Relaxed structures: Ca3Pt4Zn7

In Ca3Pt4Zn7, one Ca atom in 6 (18-fold site) was replaced by Cd, La or Ta. All runs used one cell of 28 atoms, in which the atoms and the lattice relaxed.

Cd substituting for Ca (18-fold site) in Ca3Pt4Zn7 (P-1), 1 in 6, relaxed in r2SCAN:
{"group": "P-1", "cell": {"a": 7.972, "b": 8.139, "c": 8.652, "alpha": 105.5, "beta": 105.65, "gamma": 101.01}, "sites": [["Ca", "1b", 0, 0, 0.5], ["Ca", "2i", 0.2996, 0.6867, 0.9946], ["Ca", "2i", 0.3156, 0.716, 0.5093], ["Cd", "1a", 0, 0, 0], ["Pt", "2i", 0.0377, 0.6851, 0.182], ["Pt", "2i", 0.0519, 0.7411, 0.7035], ["Pt", "2i", 0.3738, 0.1878, 0.137], ["Pt", "2i", 0.4089, 0.1469, 0.6355], ["Zn", "2i", 0.1034, 0.4283, 0.6198], ["Zn", "2i", 0.1414, 0.3948, 0.1383], ["Zn", "2i", 0.2755, 0.2742, 0.8661], ["Zn", "2i", 0.2856, 0.2953, 0.4096], ["Zn", "2i", 0.3046, 0.9711, 0.3052], ["Zn", "2i", 0.3654, 0.9767, 0.8458], ["Zn", "2i", 0.4778, 0.4835, 0.7316]]}

Cd substituting for Ca (18-fold site) in Ca3Pt4Zn7 (P-1), 1 in 6, relaxed in PBEsol:
{"group": "P-1", "cell": {"a": 7.911, "b": 8.07, "c": 8.618, "alpha": 105.7, "beta": 105.65, "gamma": 101.01}, "sites": [["Ca", "1b", 0, 0, 0.5], ["Ca", "2i", 0.2988, 0.6867, 0.994], ["Ca", "2i", 0.3141, 0.7151, 0.5087], ["Cd", "1a", 0, 0, 0], ["Pt", "2i", 0.0357, 0.6786, 0.1792], ["Pt", "2i", 0.0508, 0.7433, 0.7046], ["Pt", "2i", 0.3736, 0.1863, 0.1369], ["Pt", "2i", 0.4116, 0.1425, 0.6336], ["Zn", "2i", 0.1047, 0.4292, 0.6192], ["Zn", "2i", 0.1455, 0.3929, 0.1392], ["Zn", "2i", 0.2767, 0.2736, 0.8647], ["Zn", "2i", 0.2891, 0.2975, 0.4125], ["Zn", "2i", 0.298, 0.9697, 0.3024], ["Zn", "2i", 0.3664, 0.9763, 0.8458], ["Zn", "2i", 0.4781, 0.4822, 0.7337]]}

Cd substituting for Ca (18-fold site) in Ca3Pt4Zn7 (P-1), 1 in 6, relaxed in HSE06:
{"group": "P-1", "cell": {"a": 8.037, "b": 8.22, "c": 8.732, "alpha": 105.48, "beta": 105.45, "gamma": 101.25}, "sites": [["Ca", "1b", 0, 0, 0.5], ["Ca", "2i", 0.2998, 0.6831, 0.9928], ["Ca", "2i", 0.3178, 0.7189, 0.5107], ["Cd", "1a", 0, 0, 0], ["Pt", "2i", 0.0387, 0.6806, 0.1807], ["Pt", "2i", 0.0551, 0.7437, 0.7046], ["Pt", "2i", 0.3732, 0.1914, 0.1374], ["Pt", "2i", 0.4086, 0.1482, 0.6351], ["Zn", "2i", 0.0959, 0.4281, 0.617], ["Zn", "2i", 0.1377, 0.3921, 0.1374], ["Zn", "2i", 0.2668, 0.2643, 0.8619], ["Zn", "2i", 0.2805, 0.2893, 0.407], ["Zn", "2i", 0.3053, 0.9682, 0.3025], ["Zn", "2i", 0.3705, 0.9766, 0.8476], ["Zn", "2i", 0.48, 0.4823, 0.7303]]}

La substituting for Ca (18-fold site) in Ca3Pt4Zn7 (P-1), 1 in 6, relaxed in r2SCAN:
{"group": "P-1", "cell": {"a": 8.071, "b": 8.354, "c": 8.565, "alpha": 104.75, "beta": 105.49, "gamma": 102.84}, "sites": [["Ca", "1b", 0, 0, 0.5], ["Ca", "2i", 0.3037, 0.7026, 0.5019], ["Ca", "2i", 0.3091, 0.7057, 0.0035], ["La", "1a", 0, 0, 0], ["Pt", "2i", 0.0372, 0.708, 0.6875], ["Pt", "2i", 0.039, 0.7174, 0.1879], ["Pt", "2i", 0.403, 0.1673, 0.1424], ["Pt", "2i", 0.4037, 0.1738, 0.644], ["Zn", "2i", 0.1254, 0.4311, 0.1376], ["Zn", "2i", 0.1314, 0.4201, 0.6391], ["Zn", "2i", 0.292, 0.2962, 0.3971], ["Zn", "2i", 0.2924, 0.2968, 0.8966], ["Zn", "2i", 0.3314, 0.9748, 0.8232], ["Zn", "2i", 0.3396, 0.9761, 0.3319], ["Zn", "2i", 0.496, 0.4971, 0.2483]]}

La substituting for Ca (18-fold site) in Ca3Pt4Zn7 (P-1), 1 in 6, relaxed in PBEsol:
{"group": "P-1", "cell": {"a": 7.997, "b": 8.28, "c": 8.538, "alpha": 104.85, "beta": 105.58, "gamma": 102.69}, "sites": [["Ca", "1b", 0, 0, 0.5], ["Ca", "2i", 0.3028, 0.7021, 0.5017], ["Ca", "2i", 0.3084, 0.7065, 0.0035], ["La", "1a", 0, 0, 0], ["Pt", "2i", 0.0377, 0.7064, 0.6873], ["Pt", "2i", 0.04, 0.7173, 0.188], ["Pt", "2i", 0.4025, 0.1651, 0.1417], ["Pt", "2i", 0.4031, 0.1747, 0.6441], ["Zn", "2i", 0.1282, 0.4301, 0.1378], ["Zn", "2i", 0.1344, 0.4184, 0.6397], ["Zn", "2i", 0.2927, 0.2964, 0.3963], ["Zn", "2i", 0.2936, 0.2979, 0.8983], ["Zn", "2i", 0.33, 0.975, 0.8222], ["Zn", "2i", 0.3402, 0.9763, 0.3328], ["Zn", "2i", 0.4955, 0.4958, 0.2477]]}

La substituting for Ca (18-fold site) in Ca3Pt4Zn7 (P-1), 1 in 6, relaxed in HSE06:
{"group": "P-1", "cell": {"a": 8.151, "b": 8.453, "c": 8.612, "alpha": 104.61, "beta": 105.46, "gamma": 102.69}, "sites": [["Ca", "1b", 0, 0, 0.5], ["Ca", "2i", 0.3059, 0.7029, 0.5022], ["Ca", "2i", 0.3113, 0.7065, 0.0046], ["La", "1a", 0, 0, 0], ["Pt", "2i", 0.0406, 0.7108, 0.6894], ["Pt", "2i", 0.0428, 0.721, 0.1894], ["Pt", "2i", 0.4026, 0.171, 0.1431], ["Pt", "2i", 0.404, 0.177, 0.6448], ["Zn", "2i", 0.1167, 0.4306, 0.1351], ["Zn", "2i", 0.123, 0.4204, 0.6373], ["Zn", "2i", 0.2853, 0.2905, 0.3938], ["Zn", "2i", 0.2859, 0.2911, 0.8935], ["Zn", "2i", 0.3346, 0.9742, 0.8242], ["Zn", "2i", 0.343, 0.976, 0.3323], ["Zn", "2i", 0.497, 0.4974, 0.2484]]}

Ta substituting for Ca (18-fold site) in Ca3Pt4Zn7 (P-1), 1 in 6, relaxed in r2SCAN:
28
Lattice="-7.8392 1.8552 0.2005 2.2273 1.849 8.0692 0.0943 7.7696 -0.1328" pbc="T T T"
Ca 0.041 3.884 -0.063
Ta 0.089 7.769 -0.13
Zn -2.372 6.333 -0.011
Zn -2.387 1.62 0.122
Pt -3.018 3.952 0.911
Pt -1.625 7.93 1.956
Pt -6.858 7.966 2.023
Pt -6.958 3.49 2.167
Ca -4.763 5.83 2.162
Zn -1.431 5.427 2.397
Zn -1.473 2.654 2.476
Ca -4.331 9.546 2.517
Zn 0.445 3.889 3.505
Zn 0.266 7.677 3.697
Zn -2.823 4.228 4.049
Zn -2.707 7.243 4.093
Zn -5.796 3.793 4.447
Zn -5.975 7.582 4.637
Ca -1.199 1.926 5.626
Zn -4.099 6.045 5.744
Zn -4.058 8.816 5.666
Ca -0.768 5.642 5.98
Pt 1.427 7.98 5.976
Pt 1.329 3.506 6.119
Pt -3.904 3.542 6.186
Pt -2.512 7.52 7.231
Zn -3.144 9.852 8.02
Zn -3.159 5.139 8.153

Ta substituting for Ca (18-fold site) in Ca3Pt4Zn7 (P-1), 1 in 6, relaxed in PBEsol:
28
Lattice="-7.7693 1.8279 0.1851 2.2284 1.843 8.0752 0.0995 7.6802 -0.1196" pbc="T T T"
Ca 0.044 3.839 -0.057
Ta 0.093 7.679 -0.117
Zn -2.357 6.296 -0.01
Zn -2.429 1.568 0.103
Pt -2.994 3.919 0.892
Pt -1.592 7.847 1.966
Pt -6.775 7.9 2.023
Pt -6.89 3.43 2.157
Ca -4.711 5.777 2.158
Zn -1.403 5.355 2.38
Zn -1.453 2.643 2.459
Ca -4.261 9.437 2.542
Zn 0.451 3.854 3.508
Zn 0.259 7.593 3.735
Zn -2.801 4.201 4.043
Zn -2.653 7.149 4.103
Zn -5.714 3.756 4.412
Zn -5.904 7.495 4.638
Ca -1.193 1.911 5.603
Zn -4.001 8.707 5.687
Zn -4.051 5.994 5.766
Ca -0.743 5.572 5.987
Pt 1.436 7.919 5.988
Pt 1.322 3.449 6.123
Pt -3.863 3.502 6.18
Pt -2.46 7.43 7.254
Zn -3.025 9.781 8.043
Zn -3.096 5.054 8.156

Ta substituting for Ca (18-fold site) in Ca3Pt4Zn7 (P-1), 1 in 6, relaxed in HSE06:
28
Lattice="-7.8686 1.8716 0.21 2.2318 1.8805 8.1637 0.093 7.829 -0.1172" pbc="T T T"
Ca 0.04 3.913 -0.056
Ta 0.087 7.828 -0.115
Zn -2.388 6.365 0
Zn -2.391 1.634 0.129
Pt -3.027 3.979 0.959
Pt -1.62 7.953 1.963
Pt -6.899 8.057 2.049
Pt -6.979 3.504 2.193
Ca -4.787 5.884 2.177
Zn -1.423 5.455 2.445
Zn -1.472 2.622 2.499
Ca -4.373 9.615 2.541
Zn 0.459 3.907 3.568
Zn 0.251 7.756 3.75
Zn -2.856 4.212 4.108
Zn -2.702 7.367 4.153
Zn -5.808 3.822 4.513
Zn -6.015 7.671 4.694
Ca -1.184 1.964 5.719
Zn -4.133 6.124 5.817
Zn -4.085 8.957 5.762
Ca -0.769 5.695 6.085
Pt 1.422 8.074 6.069
Pt 1.343 3.521 6.212
Pt -3.935 3.627 6.299
Pt -2.529 7.6 7.303
Zn -3.167 9.945 8.131
Zn -3.169 5.214 8.262
